Relaxed structures: Mo4Ge5Si3

The amount of As in Mo4Ge5Si3 was varied, by putting it in place of one Ge atom (site 1 of 5) in cells of 24 and 12 atoms. In each cell the atoms and the lattice relaxed.

Mo4Ge5Si3 (Pm), relaxed in PBEsol (GPAW):
{"group": "Pm", "cell": {"a": 6.231, "b": 3.381, "c": 8.506, "beta": 90.16}, "sites": [["Ge", "1a", 0.3627, 0, 0.4604], ["Ge", "1a", 0.8612, 0, 0.041], ["Ge", "1b", 0.0596, 0.5, 0.3697], ["Ge", "1b", 0.1402, 0.5, 0.9592], ["Ge", "1b", 0.6394, 0.5, 0.5416], ["Mo", "1a", 0.2559, 0, 0.1709], ["Mo", "1a", 0.7457, 0, 0.3255], ["Mo", "1b", 0.2486, 0.5, 0.6749], ["Mo", "1b", 0.7481, 0.5, 0.8271], ["Si", "1a", 0.4392, 0, 0.8735], ["Si", "1a", 0.9381, 0, 0.6311], ["Si", "1b", 0.5614, 0.5, 0.1253]]}

As substituting for Ge (site 1 of 5) in Mo4Ge5Si3 (Pm), 10% As, relaxed in PBEsol (GPAW):
24
Lattice="0 -6.7579 0 6.2554 -3.3789 0.0097 0.0131 3.3789 8.4897" pbc="T T T"
Ge 0.877 -5.068 0.363
Ge 0.87 -1.689 0.364
Si 2.744 -6.758 1.084
Si 2.744 -3.379 1.084
Mo 4.68 -8.447 1.458
Mo 4.668 -5.068 1.462
Mo 1.541 -5.068 2.804
Mo 1.555 -1.689 2.781
Si 5.86 -6.737 3.114
Si 5.86 -3.4 3.114
Ge 3.999 -5.068 3.896
Ge 4.016 -1.689 3.875
Ge 2.302 -3.356 4.594
Ge 2.302 -0.023 4.594
Ge 0.376 -1.689 5.348
As 0.389 1.689 5.351
Mo 4.689 -6.771 5.719
Mo 4.689 -3.366 5.719
Mo 1.607 -3.387 7.049
Mo 1.607 0.008 7.049
Si 3.529 -5.068 7.44
Si 3.517 -1.689 7.44
Ge 5.402 -3.378 8.145
Ge 5.402 -0.001 8.145

As substituting for Ge (site 1 of 5) in Mo4Ge5Si3 (Pm), 20% As, relaxed in PBEsol (GPAW):
12
Lattice="0 -3.3712 0 -6.2878 0 -0.0186 -0.025 0 -8.487" pbc="T T T"
Ge -5.436 -1.686 -8.124
Si -3.561 0 -7.413
Mo -1.621 -1.686 -7.056
Mo -4.761 -1.686 -5.684
Si -0.435 0 -5.417
Ge -2.277 -1.686 -4.631
Ge -3.971 0 -3.9
As -5.918 -1.686 -3.148
Mo -1.591 0 -2.797
Mo -4.684 0 -1.444
Si -2.757 -1.686 -1.055
Ge -0.866 0 -0.367
